Relaxed structures: Nb7Pt

One point defect at a time was put into Nb7Pt: Nb vacancy (site 2 of 3); Nb vacancy (site 3 of 3). The perfect cell has 32 atoms. Its lattice was held, and the atoms relaxed.

Nb7Pt (R-3m), relaxed in r2SCAN:
{"group": "R-3m", "cell": {"a": 9.323, "c": 11.192}, "sites": [["Nb", "6c", 0, 0, 0.1246], ["Nb", "18h", 0.0034, 0.5017, 0.6248], ["Nb", "18h", 0.0034, 0.5017, 0.1251], ["Pt", "6c", 0, 0, 0.3672]]}

Nb7Pt (R-3m), relaxed in PBEsol:
{"group": "R-3m", "cell": {"a": 9.238, "c": 11.116}, "sites": [["Nb", "6c", 0, 0, 0.1244], ["Nb", "18h", 0.0027, 0.5013, 0.1252], ["Nb", "18h", 0.0033, 0.5017, 0.6248], ["Pt", "6c", 0, 0, 0.3677]]}

A neutral Nb vacancy (site 2 of 3) in Nb7Pt (R-3m), 32-atom cell, relaxed in r2SCAN:
31
Lattice="4.6614 -2.6912 7.4617 -4.6614 -2.6912 7.4617 0 -5.3825 -7.4617" pbc="T T T"
Nb -0.001 -5.382 -6.08
Pt -0.044 -5.357 -3.372
Nb -2.306 -6.729 -2.317
Nb 0.013 -2.712 -2.317
Pt -0.023 -5.369 -0.357
Nb 2.341 -6.734 0.416
Nb -2.356 -6.789 0.468
Nb 0.041 -2.639 0.468
Nb -0.005 -8.108 1.395
Nb -2.333 -4.036 1.408
Nb 2.358 -4.015 1.395
Nb 0.021 -5.395 2.357
Nb -2.325 -6.719 3.258
Nb 2.311 -6.716 3.256
Nb -0.006 -2.701 3.258
Nb -0.04 -8.079 4.211
Nb 2.315 -4 4.211
Nb -2.28 -4.066 4.254
Nb -0.003 -5.381 5.148
Nb -2.41 -6.856 6.012
Nb 2.348 -6.738 6.032
Nb 0.071 -2.559 6.012
Nb 0.031 -8.087 7.015
Nb 2.357 -4.057 7.015
Nb -2.34 -4.031 6.993
Pt 0.007 -5.387 7.845
Nb -0.006 -8.049 9.783
Nb 2.306 -4.044 9.783
Nb -2.304 -4.052 9.894
Pt 0.033 -5.401 10.791
Nb -0.083 -5.334 13.478

A neutral Nb vacancy (site 2 of 3) in Nb7Pt (R-3m), 32-atom cell, relaxed in PBEsol:
31
Lattice="4.6188 -2.6667 7.4105 -4.6188 -2.6667 7.4105 0 -5.3334 -7.4105" pbc="T T T"
Nb 0.001 -5.334 -6.036
Pt -0.037 -5.312 -3.331
Nb -2.291 -6.67 -2.301
Nb 0.012 -2.681 -2.301
Pt -0.029 -5.317 -0.358
Nb 2.32 -6.673 0.416
Nb -2.337 -6.726 0.463
Nb 0.037 -2.613 0.463
Nb -0.003 -8.027 1.386
Nb -2.308 -4.001 1.4
Nb 2.331 -3.984 1.386
Nb 0.02 -5.345 2.344
Nb -2.301 -6.659 3.236
Nb 2.289 -6.655 3.235
Nb -0.002 -2.678 3.236
Nb -0.04 -8.004 4.181
Nb -2.259 -4.029 4.225
Nb 2.293 -3.963 4.181
Nb -0.003 -5.331 5.109
Nb -2.382 -6.789 5.967
Nb 2.319 -6.672 5.992
Nb 0.07 -2.543 5.967
Nb -2.318 -3.995 6.945
Nb 0.026 -8.016 6.963
Nb 2.336 -4.014 6.963
Pt 0.009 -5.338 7.798
Nb -0.006 -7.985 9.716
Nb 2.293 -4.003 9.716
Nb -2.287 -4.013 9.817
Pt 0.039 -5.356 10.71
Nb -0.082 -5.286 13.39

A neutral Nb vacancy (site 3 of 3) in Nb7Pt (R-3m), 32-atom cell, relaxed in r2SCAN:
31
Lattice="4.6614 -2.6912 7.4617 -4.6614 -2.6912 7.4617 0 -5.3825 -7.4617" pbc="T T T"
Nb -0.006 -5.379 -6.027
Pt 0.003 -5.384 -3.329
Nb -2.284 -6.716 -2.336
Nb 2.286 -6.703 -2.324
Nb 0.013 -2.738 -2.336
Pt -0.007 -5.378 -0.365
Nb -2.359 -6.699 0.478
Nb 2.356 -6.743 0.53
Nb -0.039 -2.681 0.478
Nb -0.032 -8.128 1.376
Nb -2.353 -4.024 1.378
Nb 2.362 -3.982 1.376
Nb 0.101 -5.441 2.381
Nb -2.293 -6.704 3.255
Nb -0.002 -2.736 3.255
Nb 0.055 -8.008 4.174
Nb 2.301 -4.118 4.174
Nb -2.314 -4.047 4.164
Nb -0.027 -5.367 5.153
Nb 2.364 -6.747 5.943
Nb -2.346 -6.743 6.066
Nb 0.005 -2.67 6.066
Nb 0.004 -8.096 6.985
Nb -2.384 -4.006 6.988
Nb 2.352 -4.029 6.985
Pt -0.009 -5.377 7.847
Nb -0.045 -8.08 9.817
Nb -2.305 -4.051 9.816
Nb 2.313 -3.995 9.817
Pt 0.006 -5.386 10.811
Nb -0.026 -5.367 13.526

A neutral Nb vacancy (site 3 of 3) in Nb7Pt (R-3m), 32-atom cell, relaxed in PBEsol:
31
Lattice="4.6188 -2.6667 7.4105 -4.6188 -2.6667 7.4105 0 -5.3334 -7.4105" pbc="T T T"
Nb -0.007 -5.329 -5.991
Pt -0.001 -5.333 -3.302
Nb -2.273 -6.659 -2.319
Nb 2.273 -6.645 -2.305
Nb 0.011 -2.702 -2.319
Pt -0.01 -5.327 -0.372
Nb 2.333 -6.68 0.521
Nb -2.338 -6.643 0.475
Nb -0.035 -2.654 0.475
Nb -0.026 -8.044 1.371
Nb -2.326 -3.99 1.369
Nb 2.334 -3.956 1.371
Nb 0.098 -5.39 2.362
Nb -2.274 -6.644 3.234
Nb -0.002 -2.709 3.234
Nb 0.051 -7.94 4.148
Nb 2.283 -4.074 4.148
Nb -2.289 -4.012 4.137
Nb -0.022 -5.321 5.107
Nb 2.336 -6.682 5.91
Nb -2.319 -6.676 6.023
Nb 0.003 -2.653 6.023
Nb 0.004 -8.022 6.938
Nb -2.359 -3.971 6.941
Nb 2.33 -3.993 6.938
Pt -0.009 -5.328 7.796
Nb -0.042 -8.009 9.749
Nb -2.291 -4.011 9.746
Nb 2.296 -3.959 9.749
Pt 0.007 -5.337 10.73
Nb -0.024 -5.32 13.436
